Monoclinic NbW2Ta from first principles

NbW2Ta was derived from NbW2Mo (Pm; itself made from W by substitution) by replacing Mo by Ta.

How was it computed?
The geometry is from PBE (VASP, 450 eV cutoff) under symmetry constraints. Values from the machine-learned potential SevenNet-l3i5 and LAK (VASP) follow a separate relaxation.

Computing times, on virtual CPUs of a shared server
Method | k-points | One run
PBE (VASP) | 15×9×8 | 3 min on 1 CPU
LAK (VASP) | 15×9×8 | 2.9 min on 4 CPUs
SevenNet-l3i5 | n/a | under 1 s on 1 CPU
One run is the wall time to compute the 4-atom cell from scratch, at fixed geometry with those k-points, plus any analysis of its bands, orbitals and charges, which differs between methods.

The density of states is a broadened average over interpolated bands, and can be 20% or more from the value at the Fermi level itself. The Fermi velocity is from interpolated bands, which at times puts it 10 to 20% too low.

Where are the atoms?
The crystal is monoclinic (Pm). Its primitive cell in extended XYZ format, in Å:
4
Lattice="2.8224 0 -0.0047 0 4.5622 0 -0.9453 0 5.2807" pbc="T T T"
Nb 0.924 0 2.649
Ta 1.885 2.281 1.306
W -0.93 0 5.264
W -0.009 2.281 3.977

What does the calculation predict?
Property | PBE | SevenNet-l3i5 | LAK
Formation energy (eV/atom) | −0.057 | −0.120 | n/a
Volume per atom (Å³) | 16.99 | 17.06 | 17.43
Bulk modulus (GPa) | n/a | 237 | n/a
Density of states at E_F (states/eV per atom) | 0.74 | n/a | 0.78
Mean Fermi velocity (10⁵ m/s) | 5.6 | n/a | 5.2

It has no band gap in PBE, and the states at the Fermi level are mainly W d, Ta d and Nb d.

What is known of its stability?
At 0 K, SevenNet-l3i5 finds no imaginary vibration in a supercell of 64 atoms.